Relaxed structures: LaCoN3

Films of LaCoN3 with (010) faces were cut to different thicknesses. Each has the bulk's composition, and bare surfaces. Indices refer to the conventional cell of the ordered crystal (C2/m). The in-plane lattice was held at the bulk's, and all atoms relaxed.

The (010) surface of LaCoN3 (C2/m), 4.0 Å film, relaxed in r2SCAN:
20
Lattice="7.4452 -0.025 0 -2.3795 10.4399 0 0 0 15.0057" pbc="T T F"
N -0.297 1.874 6.199
N 5.362 8.54 6.199
N 6.268 1.078 6.364
N -1.203 9.337 6.364
Co 4.83 0.285 6.584
Co 0.236 10.13 6.584
N 3.358 1.378 6.711
N 1.708 9.037 6.711
La 4.707 3.193 6.972
La 0.358 7.221 6.972
La 1.548 2.002 8.033
La 3.518 8.413 8.033
N 2.897 3.817 8.295
N 2.168 6.598 8.295
Co 1.426 4.91 8.422
Co 3.64 5.505 8.422
N -0.013 4.117 8.642
N 5.078 6.298 8.642
N 6.552 3.321 8.807
N -1.486 7.094 8.807

The (010) surface of LaCoN3 (C2/m), 4.0 Å film, relaxed in PBEsol:
20
Lattice="7.3959 -0.0001 0 -2.3292 10.3373 0 0 0 15.0057" pbc="T T F"
N -0.275 1.874 6.226
N 5.342 8.463 6.226
N 6.238 1.091 6.357
N -1.172 9.246 6.357
Co 4.8 0.292 6.565
Co 0.267 10.045 6.565
N 3.339 1.383 6.706
N 1.728 8.954 6.706
La 4.691 3.178 6.975
La 0.376 7.159 6.975
La 1.54 1.99 8.031
La 3.526 8.347 8.031
N 2.892 3.785 8.3
N 2.174 6.552 8.3
Co 1.431 4.876 8.441
Co 3.635 5.461 8.441
N -0.007 4.077 8.649
N 5.074 6.26 8.649
N 6.507 3.295 8.78
N -1.44 7.042 8.78

The (010) surface of LaCoN3 (C2/m), 4.0 Å film, relaxed in r2SCAN+rVV10:
20
Lattice="7.4283 -0.024 0 -2.3728 10.3909 0 0 0 15.0057" pbc="T T F"
N -0.287 1.873 6.205
N 5.343 8.493 6.205
N 6.259 1.08 6.363
N -1.204 9.287 6.363
Co 4.82 0.287 6.573
Co 0.235 10.08 6.573
N 3.347 1.377 6.694
N 1.708 8.99 6.694
La 4.694 3.193 6.961
La 0.361 7.174 6.961
La 1.548 1.979 8.044
La 3.508 8.388 8.044
N 2.895 3.794 8.311
N 2.161 6.573 8.311
Co 1.422 4.884 8.433
Co 3.634 5.483 8.433
N -0.017 4.092 8.643
N 5.073 6.275 8.643
N 6.529 3.298 8.801
N -1.474 7.069 8.801

The (010) surface of LaCoN3 (C2/m), 6.0 Å film, relaxed in r2SCAN:
30
Lattice="7.4452 -0.025 0 -2.3795 10.4399 0 0 0 17.0114" pbc="T T F"
N -0.339 1.973 6.335
N 5.404 8.442 6.335
N 6.246 1.159 6.443
N -1.181 9.256 6.443
Co 4.806 0.326 6.58
La 4.504 3.215 6.631
La 0.561 7.2 6.631
Co 0.26 10.089 6.58
N 3.295 1.375 6.662
N 1.771 9.04 6.662
La 1.729 1.74 8.506
N 6.296 3.668 8.506
N 3.045 3.81 8.506
N -0.055 4.131 8.506
Co 1.466 4.811 8.506
Co 3.599 5.604 8.506
N 5.12 6.283 8.506
N 2.02 6.605 8.506
N -1.231 6.747 8.506
La 3.337 8.675 8.506
N 3.295 1.375 10.349
N 1.771 9.04 10.349
Co 4.806 0.326 10.431
La 4.504 3.215 10.381
La 0.561 7.2 10.381
Co 0.26 10.089 10.431
N 6.246 1.159 10.569
N -1.181 9.256 10.569
N -0.339 1.973 10.676
N 5.404 8.442 10.676

The (010) surface of LaCoN3 (C2/m), 6.0 Å film, relaxed in PBEsol:
30
Lattice="7.3959 -0.0001 0 -2.3292 10.3373 0 0 0 17.0114" pbc="T T F"
N -0.313 1.955 6.403
N 5.38 8.382 6.403
N 6.21 1.173 6.482
N -1.143 9.164 6.482
Co 4.764 0.34 6.598
Co 0.302 9.997 6.598
N 3.268 1.373 6.672
La 4.481 3.238 6.658
La 0.586 7.099 6.658
N 1.799 8.964 6.672
La 1.708 1.773 8.506
N 6.228 3.662 8.506
N 3.023 3.759 8.506
N -0.062 4.098 8.506
Co 1.46 4.797 8.506
Co 3.607 5.54 8.506
N 5.129 6.239 8.506
N 2.044 6.578 8.506
N -1.161 6.675 8.506
La 3.358 8.564 8.506
N 3.268 1.373 10.34
N 1.799 8.964 10.34
Co 4.764 0.34 10.414
La 4.481 3.238 10.353
La 0.586 7.099 10.353
Co 0.302 9.997 10.414
N 6.21 1.173 10.529
N -1.143 9.164 10.529
N -0.313 1.955 10.608
N 5.38 8.382 10.608

The (010) surface of LaCoN3 (C2/m), 6.0 Å film, relaxed in r2SCAN+rVV10:
30
Lattice="7.4283 -0.024 0 -2.3728 10.3909 0 0 0 17.0114" pbc="T T F"
N -0.313 1.947 6.371
N 5.369 8.42 6.371
N 6.241 1.149 6.466
N -1.186 9.217 6.466
Co 4.795 0.326 6.587
La 4.494 3.215 6.633
La 0.562 7.152 6.633
Co 0.26 10.041 6.587
N 3.286 1.372 6.661
N 1.77 8.995 6.661
La 1.715 1.731 8.506
N 6.274 3.652 8.506
N 3.04 3.788 8.506
N -0.059 4.113 8.506
Co 1.463 4.787 8.506
Co 3.592 5.58 8.506
N 5.114 6.254 8.506
N 2.016 6.579 8.506
N -1.219 6.715 8.506
La 3.34 8.635 8.506
Co 4.795 0.326 10.425
N 3.286 1.372 10.35
La 4.494 3.215 10.378
La 0.562 7.152 10.378
N 1.77 8.995 10.35
Co 0.26 10.041 10.425
N 6.241 1.149 10.545
N -1.186 9.217 10.545
N -0.313 1.947 10.64
N 5.369 8.42 10.64

The (010) surface of LaCoN3 (C2/m), 8.0 Å film, relaxed in r2SCAN:
40
Lattice="7.4452 -0.025 0 -2.3795 10.4399 0 0 0 19.0171" pbc="T T F"
Co 4.812 0.291 6.482
N 6.282 1.064 6.516
N 3.358 1.403 6.52
N 1.707 9.012 6.52
N -1.217 9.351 6.516
Co 0.254 10.124 6.482
N -0.266 1.845 6.59
N 5.332 8.57 6.59
La 4.635 3.215 6.729
La 0.431 7.2 6.729
La 1.84 1.702 8.373
N 3.081 3.821 8.435
N 1.985 6.594 8.435
La 3.225 8.713 8.373
Co 1.488 4.776 8.465
Co 3.577 5.639 8.465
N -0.036 4.133 8.583
N 5.101 6.282 8.583
N 6.321 3.689 8.702
N -1.255 6.726 8.702
N -0.065 1.506 10.315
N 5.131 8.909 10.315
N 6.291 1.062 10.435
N -1.226 9.353 10.435
Co 4.767 0.419 10.552
N 3.175 1.374 10.582
La 4.415 3.493 10.644
La 0.65 6.922 10.644
N 1.891 9.041 10.582
Co 0.299 9.996 10.552
La 1.621 1.98 12.288
La 3.445 8.435 12.288
N 6.522 3.35 12.427
N -1.456 7.065 12.427
N 2.897 3.792 12.497
N -0.027 4.131 12.502
Co 1.443 4.904 12.535
Co 3.622 5.511 12.535
N 5.093 6.284 12.502
N 2.169 6.623 12.497

The (010) surface of LaCoN3 (C2/m), 8.0 Å film, relaxed in PBEsol:
40
Lattice="7.3959 -0.0001 0 -2.3292 10.3373 0 0 0 19.0171" pbc="T T F"
Co 4.78 0.299 6.48
N 6.249 1.078 6.532
N 3.339 1.406 6.524
N 1.728 8.931 6.524
N -1.182 9.259 6.532
Co 0.287 10.038 6.48
N -0.261 1.849 6.642
N 5.328 8.488 6.642
La 4.63 3.205 6.766
La 0.437 7.132 6.766
La 1.841 1.699 8.383
La 3.226 8.638 8.383
N 3.064 3.787 8.451
Co 1.487 4.75 8.499
Co 3.58 5.587 8.499
N 2.003 6.55 8.451
N -0.036 4.095 8.611
N 5.103 6.242 8.611
N 6.264 3.675 8.713
N -1.197 6.662 8.713
N -0.033 1.493 10.304
N 5.1 8.844 10.304
N 6.268 1.073 10.406
N -1.201 9.264 10.406
Co 4.745 0.418 10.518
Co 0.322 9.919 10.518
N 3.167 1.381 10.566
La 4.39 3.469 10.635
La 0.676 6.868 10.635
N 1.899 8.956 10.566
La 1.601 1.963 12.251
La 3.465 8.374 12.251
N 6.492 3.319 12.375
N -1.426 7.018 12.375
N 2.892 3.762 12.493
N -0.017 4.091 12.485
Co 1.451 4.87 12.537
Co 3.615 5.467 12.537
N 5.084 6.247 12.485
N 2.174 6.575 12.493

The (010) surface of LaCoN3 (C2/m), 8.0 Å film, relaxed in r2SCAN+rVV10:
40
Lattice="7.4283 -0.024 0 -2.3728 10.3909 0 0 0 19.0171" pbc="T T F"
Co 4.803 0.29 6.483
N 6.272 1.061 6.53
N 3.352 1.403 6.514
N 1.704 8.964 6.514
N -1.216 9.306 6.53
Co 0.253 10.077 6.483
N -0.261 1.842 6.613
N 5.317 8.525 6.613
La 4.632 3.211 6.738
La 0.423 7.156 6.738
La 1.837 1.687 8.375
N 3.078 3.802 8.444
N 1.978 6.565 8.444
La 3.219 8.68 8.375
Co 1.486 4.749 8.479
Co 3.57 5.618 8.479
N -0.038 4.11 8.6
N 5.093 6.257 8.6
N 6.3 3.672 8.719
N -1.245 6.695 8.719
N -0.058 1.499 10.298
N 5.114 8.868 10.298
N 6.28 1.061 10.417
N -1.224 9.306 10.417
Co 4.756 0.423 10.538
Co 0.3 9.944 10.538
N 3.164 1.37 10.573
La 4.405 3.485 10.642
La 0.65 6.882 10.642
N 1.891 8.997 10.573
La 1.609 1.96 12.279
La 3.446 8.406 12.279
N 6.503 3.329 12.404
N -1.448 7.038 12.404
N 2.89 3.769 12.503
N -0.03 4.11 12.487
Co 1.439 4.882 12.534
Co 3.616 5.485 12.534
N 5.085 6.257 12.487
N 2.165 6.598 12.503
